Relaxed structures: HfTiTa2Si8

Shear strain was applied to HfTiTa2Si8 between [001] and [010]. The strain is the decrease of the right angle between them, in hundredths of a radian. Indices refer to the conventional cell of the ordered crystal (P2). Only the atoms relaxed in the strained cells.

HfTiTa2Si8 (P2), relaxed in PBEsol (GPAW):
{"group": "P2", "cell": {"a": 4.845, "b": 8.347, "c": 4.958, "beta": 119.16}, "sites": [["Hf", "1a", 0, 0.4997, 0], ["Si", "1a", 0, 0.1527, 0], ["Si", "1a", 0, 0.84, 0], ["Si", "1b", 0, 0.5962, 0.5], ["Si", "1b", 0, 0.9045, 0.5], ["Si", "1c", 0.5, 0.343, 0], ["Si", "1c", 0.5, 0.6633, 0], ["Si", "1d", 0.5, 0.092, 0.5], ["Si", "1d", 0.5, 0.4083, 0.5], ["Ta", "1b", 0, 0.2491, 0.5], ["Ta", "1c", 0.5, 0.9993, 0], ["Ti", "1d", 0.5, 0.7519, 0.5]]}

HfTiTa2Si8 (P2), relaxed in optB86b-vdW (VASP):
{"group": "P2", "cell": {"a": 4.874, "b": 8.413, "c": 4.976, "beta": 119.23}, "sites": [["Hf", "1a", 0, 0.4998, 0], ["Si", "1a", 0, 0.1521, 0], ["Si", "1a", 0, 0.8404, 0], ["Si", "1b", 0, 0.5969, 0.5], ["Si", "1b", 0, 0.9038, 0.5], ["Si", "1c", 0.5, 0.3438, 0], ["Si", "1c", 0.5, 0.6628, 0], ["Si", "1d", 0.5, 0.0925, 0.5], ["Si", "1d", 0.5, 0.4077, 0.5], ["Ta", "1b", 0, 0.2492, 0.5], ["Ta", "1c", 0.5, 0.9992, 0], ["Ti", "1d", 0.5, 0.7519, 0.5]]}

HfTiTa2Si8 (P2), relaxed in rev-vdW-DF2 (CP2K):
{"group": "P2", "cell": {"a": 4.878, "b": 8.426, "c": 4.981, "beta": 119.24}, "sites": [["Hf", "1a", 0, 0.4999, 0], ["Si", "1a", 0, 0.1522, 0], ["Si", "1a", 0, 0.8406, 0], ["Si", "1b", 0, 0.5966, 0.5], ["Si", "1b", 0, 0.904, 0.5], ["Si", "1c", 0.5, 0.3433, 0], ["Si", "1c", 0.5, 0.6633, 0], ["Si", "1d", 0.5, 0.0923, 0.5], ["Si", "1d", 0.5, 0.4076, 0.5], ["Ta", "1b", 0, 0.2491, 0.5], ["Ta", "1c", 0.5, 0.9994, 0], ["Ti", "1d", 0.5, 0.7518, 0.5]]}

HfTiTa2Si8 (P2), +2.25% shear strain between [001] and [010], relaxed in r2SCAN (VASP):
12
Lattice="-2.3762 -0.0269 -4.2333 0.0939 8.4028 0.0001 4.963 0.0562 0.0064" pbc="T T T"
Si -2.358 1.306 -4.23
Hf -2.319 4.176 -4.232
Si 2.668 7.165 -4.214
Ta -1.181 -0.007 -2.115
Si 1.295 0.832 -2.114
Si 3.81 2.885 -2.099
Si 1.332 3.394 -2.125
Si -1.122 5.489 -2.118
Ta 1.355 6.324 -2.113
Ti 2.498 2.112 0.002
Si 2.534 5.018 0
Si 2.563 7.641 -0.008

HfTiTa2Si8 (P2), +2.25% shear strain between [001] and [010], relaxed in PBEsol (GPAW):
12
Lattice="-2.3714 -0.0267 -4.2253 0.0939 8.3468 0 4.9644 0.0558 0" pbc="T T T"
Si -2.352 1.309 -4.221
Hf -2.315 4.149 -4.223
Si 2.674 7.102 -4.213
Ta -1.18 -0.008 -2.11
Si 1.297 0.812 -2.114
Si 3.814 2.853 -2.101
Si 1.335 3.385 -2.124
Si -1.118 5.47 -2.114
Ta 1.359 6.282 -2.113
Ti 2.499 2.099 -0.002
Si 2.534 4.967 -0.004
Si 2.564 7.607 -0.011

HfTiTa2Si8 (P2), +2.25% shear strain between [001] and [010], relaxed in rev-vdW-DF2 (CP2K):
12
Lattice="-2.3866 -0.0269 -4.2539 0.0943 8.4271 0.0001 4.9866 0.0564 0.0053" pbc="T T T"
Si -2.367 1.316 -4.251
Hf -2.331 4.188 -4.252
Si 2.681 7.175 -4.236
Ta -1.186 -0.008 -2.126
Si 1.302 0.824 -2.125
Si 3.827 2.881 -2.111
Si 1.339 3.414 -2.134
Si -1.127 5.52 -2.129
Ta 1.361 6.343 -2.124
Ti 2.511 2.119 0.001
Si 2.544 5.02 0
Si 2.577 7.677 -0.009

HfTiTa2Si8 (P2), +4.5% shear strain between [001] and [010], relaxed in r2SCAN (VASP):
12
Lattice="-2.3762 -0.0537 -4.2333 0.1877 8.4028 0.0002 4.963 0.1124 0.0064" pbc="T T T"
Si -2.339 1.278 -4.228
Hf -2.263 4.15 -4.23
Si 2.749 7.195 -4.201
Ta -1.175 -0.021 -2.113
Si 1.296 0.847 -2.114
Si 3.844 2.929 -2.088
Si 1.371 3.407 -2.137
Si -1.056 5.475 -2.121
Ta 1.416 6.339 -2.114
Ti 2.515 2.14 0.001
Si 2.586 5.048 -0.002
Si 2.645 7.668 -0.019

HfTiTa2Si8 (P2), +4.5% shear strain between [001] and [010], relaxed in PBEsol (GPAW):
12
Lattice="-2.3714 -0.0534 -4.2253 0.1878 8.3468 0 4.9644 0.1117 0" pbc="T T T"
Si -2.333 1.282 -4.218
Hf -2.258 4.122 -4.221
Si 2.755 7.132 -4.2
Ta -1.173 -0.021 -2.108
Si 1.298 0.826 -2.116
Si 3.848 2.896 -2.09
Si 1.374 3.399 -2.136
Si -1.051 5.456 -2.116
Ta 1.42 6.297 -2.114
Ti 2.516 2.126 -0.004
Si 2.585 4.996 -0.008
Si 2.646 7.634 -0.023

HfTiTa2Si8 (P2), +4.5% shear strain between [001] and [010], relaxed in rev-vdW-DF2 (CP2K):
12
Lattice="-2.3866 -0.0539 -4.2539 0.1886 8.4271 0.0002 4.9866 0.1128 0.0053" pbc="T T T"
Hf -2.273 4.161 -4.25
Si -2.349 1.29 -4.249
Si 2.762 7.205 -4.224
Ta -1.179 -0.021 -2.124
Si 1.303 0.838 -2.126
Si 3.86 2.924 -2.101
Si 1.38 3.428 -2.145
Si -1.06 5.507 -2.131
Ta 1.423 6.358 -2.124
Ti 2.528 2.147 0
Si 2.597 5.049 -0.003
Si 2.66 7.704 -0.019

HfTiTa2Si8 (P2), +6.75% shear strain between [001] and [010], relaxed in r2SCAN (VASP):
12
Lattice="-2.3762 -0.0806 -4.2333 0.2816 8.4028 0.0004 4.963 0.1687 0.0064" pbc="T T T"
Si -2.322 1.251 -4.226
Hf -2.206 4.123 -4.228
Si 2.83 7.225 -4.189
Ta -1.169 -0.033 -2.111
Si 1.298 0.861 -2.114
Si 3.878 2.972 -2.077
Si 1.41 3.422 -2.148
Si -0.989 5.462 -2.123
Ta 1.478 6.354 -2.115
Ti 2.532 2.168 -0.001
Si 2.638 5.076 -0.004
Si 2.728 7.695 -0.03

HfTiTa2Si8 (P2), +6.75% shear strain between [001] and [010], relaxed in PBEsol (GPAW):
12
Lattice="-2.3714 -0.08 -4.2253 0.2817 8.3468 0 4.9644 0.1676 0" pbc="T T T"
Si -2.314 1.255 -4.215
Hf -2.201 4.096 -4.219
Si 2.836 7.162 -4.187
Ta -1.167 -0.034 -2.106
Si 1.299 0.84 -2.117
Si 3.882 2.939 -2.079
Si 1.413 3.413 -2.147
Si -0.985 5.444 -2.117
Ta 1.482 6.311 -2.115
Ti 2.533 2.154 -0.005
Si 2.637 5.024 -0.011
Si 2.729 7.661 -0.034

HfTiTa2Si8 (P2), +6.75% shear strain between [001] and [010], relaxed in optB86b-vdW (VASP):
12
Lattice="-2.3853 -0.0807 -4.2501 0.2828 8.4146 0.0003 4.9829 0.1689 0.0059" pbc="T T T"
Si -2.329 1.262 -4.242
Hf -2.214 4.129 -4.244
Si 2.84 7.226 -4.206
Si 1.417 3.434 -2.155
Ta -1.173 -0.033 -2.12
Si 1.303 0.853 -2.125
Si 3.892 2.967 -2.086
Si -0.992 5.482 -2.13
Ta 1.484 6.362 -2.123
Ti 2.542 2.171 -0.002
Si 2.648 5.07 -0.006
Si 2.74 7.718 -0.03

HfTiTa2Si8 (P2), +6.75% shear strain between [001] and [010], relaxed in rev-vdW-DF2 (CP2K):
12
Lattice="-2.3866 -0.0808 -4.2539 0.283 8.4271 0.0003 4.9866 0.1692 0.0053" pbc="T T T"
Si -2.33 1.263 -4.247
Hf -2.216 4.135 -4.248
Si 2.842 7.235 -4.213
Si 1.42 3.442 -2.155
Ta -1.173 -0.033 -2.122
Si 1.305 0.852 -2.126
Si 3.894 2.967 -2.09
Si -0.993 5.495 -2.133
Ta 1.485 6.371 -2.125
Ti 2.545 2.174 -0.001
Si 2.649 5.077 -0.005
Si 2.743 7.732 -0.029
